Monoclinic Pd2TeSeO8 from first principles

This crystal was modelled from PdSeO4 (C2/c) by replacing 50% of the Se by Te in an ordered pattern.

PBEsol: plane-wave DFT (our DFT code), gave the structure
HSE06: hybrid DFT (our DFT code), relaxed for itself
SevenNet-l3i5: machine-learned potential, relaxed for itself
TASK: meta-GGA DFT (VASP), at the PBEsol geometry

Computing times, on virtual CPUs of a shared Intel Xeon server
Method | k-points | One run
PBEsol (our DFT code) | 5×5×3 | 96 s on 1 CPU
TASK (VASP) | 5×5×3 | not given
SCAN0 (VASP) | 3×3×2 | not given
HSE06 (our DFT code) | 4×4×3 | 2.7 min on 2 CPUs
SevenNet-l3i5 | n/a | 1 s on 1 CPU
One run is the wall time to compute the 12-atom cell from scratch, at fixed geometry with those k-points, plus any analysis of its bands, orbitals and charges, which differs between methods. Semilocal runs correct the energies, forces and stresses of HSE06 (our DFT code) for a coarse k-mesh, and a single run's time leaves them out.

Spin-orbit coupling is left out of the properties listed below, though the crystal holds Te. TASK is a meta-GGA for band gaps, whose exchange depends strongly on the kinetic energy density, with LDA correlation. The HSE06 k-mesh is coarse, which can put its gap about 0.05 eV off.

The crystal is monoclinic (C2). Its primitive cell in extended XYZ format, in Å:
12
Lattice="3.9623 -3.4181 0.0649 3.9623 3.4181 0.0649 -1.0812 0 7.4674" pbc="T T T"
O 4.021 -1.981 0.47
O 2.801 2.08 6.997
O 3.363 -1.981 3.393
O 3.502 2.08 4.334
O 0.631 0.478 5.88
O 6.057 -0.571 1.629
O 5.671 0.478 5.451
O 1.327 -0.571 2.234
Te 3.692 -3.097 1.932
Se 3.151 3.073 5.665
Pd 4.829 -1.703 7.492
Pd 1.474 -1.703 3.839

Te has 4 O at 1.87 Å; Pd has 4 O at 1.96 to 2.02 Å; Se has 4 O at 1.68 to 1.70 Å.

Property | PBEsol | HSE06 | SevenNet-l3i5 | TASK
Band gap (eV) | 1.08 | 3.17 | n/a | 1.70
Formation energy (eV/atom) | −0.549 | −0.560 | −0.522 | n/a
Volume per atom (Å³) | 16.90 | 17.30 | 17.88 | n/a
Bulk modulus (GPa) | 21 | 19 | 15 | n/a
Harmonic-mean electron mass (m_e) | 1.417 | n/a | n/a | n/a
Harmonic-mean hole mass (m_e) | 2.17 | 2.84 | n/a | 2.28

In PBEsol the gap is indirect; the valence edge is mainly Pd d and O p. r2SCAN in our DFT code has no result, as it relaxes the crystal to another structure.

At 0 K, PBEsol finds no imaginary vibration at the zone centre.